Hexagonal VPtGa from first principles

This crystal was derived from VNiGa (P63/mmc) by replacing Ni by Pt.

We optimised the atoms and lattice with plane-wave r2SCAN in our DFT code, keeping the symmetry. For comparison we relaxed it with the hybrid HSE06 (our DFT code), PBEsol (our DFT code) and the machine-learned potential PET-OMat-S.

Computing times, on virtual CPUs of a shared AMD EPYC server
Method | k-points | One run
r2SCAN (our DFT code) | 10×10×7 | 22 s on 1 CPU
r2SCAN (GPAW) | 10×10×7 | not given
PBEsol (our DFT code) | 10×10×7 | 17 s on 1 CPU
rMS-RPBEl (VASP) | 10×10×7 | not given
r2SCAN+rVV10 (our DFT code) | 10×10×7 | 18 s on 1 CPU
HSE06 (our DFT code) | 8×8×6 | 35 s on 4 CPUs
PET-OMat-S | n/a | under 1 s on 1 CPU
One run is the wall time to compute the 6-atom cell from scratch, at fixed geometry with those k-points, plus any analysis of its bands, orbitals and charges, which differs between methods.

The properties listed below are for a state without spin. A further run found that under PBEsol a magnetic state lies lower, so the missing moment comes from the set-up and isn't that functional's prediction. Bulk VPtGa was computed without spin, since parallel spins gain little or nothing in it. At its relaxed geometry under PBEsol, an antiparallel start keeps its moments and ends about 50 meV per magnetic atom lower, so the moment, gap and stability given are not the ground state's. HSE06 tends to make a metal's bands too wide and its moments too large, so a GGA is often nearer to measurement. The density of states is a broadened average over interpolated bands, and can be 20% or more from the value at the Fermi level itself.

The crystal is hexagonal (P63/mmc). Its primitive cell in extended XYZ format, in Å:
6
Lattice="4.3315 0 0 -2.1658 3.7512 0 0 0 5.2912" pbc="T T T"
V 0 0 0
V 0 0 2.646
Pt 0 2.501 1.323
Pt 2.166 1.25 3.968
Ga 0 2.501 3.968
Ga 2.166 1.25 1.323

Property | Method and value
Formation energy (eV/atom) | r2SCAN gives −0.509, HSE06 gives −0.561, PBEsol gives −0.485, PET-OMat-S gives −0.482
Volume per atom (Å³) | r2SCAN gives 14.33, HSE06 gives 14.34, PBEsol gives 14.12, PET-OMat-S gives 14.78
Bulk modulus (GPa) | r2SCAN gives 202, HSE06 gives 198, PBEsol gives 206, PET-OMat-S gives 163
Density of states at E_F (states/eV per atom) | r2SCAN gives 1.05, HSE06 gives 0.58, PBEsol gives 1.04
Shear modulus (GPa) | r2SCAN gives 55, PET-OMat-S gives 51
Debye temperature from elasticity (K) | r2SCAN gives 294, PET-OMat-S gives 284

It has no band gap in r2SCAN, and the states at the Fermi level are mainly V d. It has none in HSE06 either.

At 0 K, PBEsol finds it unstable, with imaginary vibration at the zone centre (down to 75i cm⁻¹), though HSE06 finds no imaginary vibration at the zone centre.